BiTaSe4 (I41/amd)

BiTaSe4 was built from BiVO4 (Cmmm; itself made from GeO2 by substitution) by replacing V by Ta, then replacing O by Se, then relaxing it anew from a structure of space group I41/amd.

PBE: plane-wave DFT (VASP), gave the structure
PET-MAD-S 1.6: machine-learned potential, relaxed for itself
r2SCAN: meta-GGA DFT (VASP), at the PBE geometry

Computing times, on virtual CPUs of a shared server
Method | k-points | One run
PBE (VASP) | 5×5×5 | 3.9 min on 8 CPUs
r2SCAN (VASP) | 5×5×5 | 6.7 min on 16 CPUs
PET-MAD-S 1.6 | n/a | under 1 s on 1 CPU
One run is the wall time to compute the 12-atom cell from scratch, at fixed geometry with those k-points, plus any analysis of its bands, orbitals and charges, which differs between methods.

The cell's proportions changed by 79% as it relaxed. A machine-learned potential finds that this structure, once disturbed, distorts and gains at least 26 meV per atom. Spin-orbit coupling is left out of the properties listed below, though the crystal holds Bi.

Property | PBE | PET-MAD-S 1.6 | r2SCAN
Band gap (eV) | 2.48 | n/a | 2.75
Formation energy (eV/atom) | −0.468 | −0.454 | n/a
Volume per atom (Å³) | 61.57 | 52.58 | n/a
Harmonic-mean electron mass (m_e) | 2.393 | n/a | n/a

In PBE the gap is indirect; the valence edge is mainly Se p; the conduction edge is mainly Bi p and Se p.

At 0 K, PET-MAD-S 1.6 finds a vibration that is very soft or unstable. In PBE another structure, of space group C2/c, lies 12 meV/atom lower.

The crystal is tetragonal (I41/amd). Its primitive cell in extended XYZ format, in Å:
12
Lattice="-7.2142 7.2142 3.5489 7.2142 -7.2142 3.5489 7.2142 7.2142 -3.5489" pbc="T T T"
Se 5.295 7.214 1.476
Se 7.214 1.919 3.25
Se 5.295 0 0.299
Se 7.214 -1.919 3.25
Se 0 1.919 2.073
Se 1.919 0 5.025
Se 7.214 5.295 -1.476
Se 9.133 0 0.299
Ta 7.214 0 1.774
Ta 0 0 3.549
Bi 0 0 0
Bi 0 7.214 1.774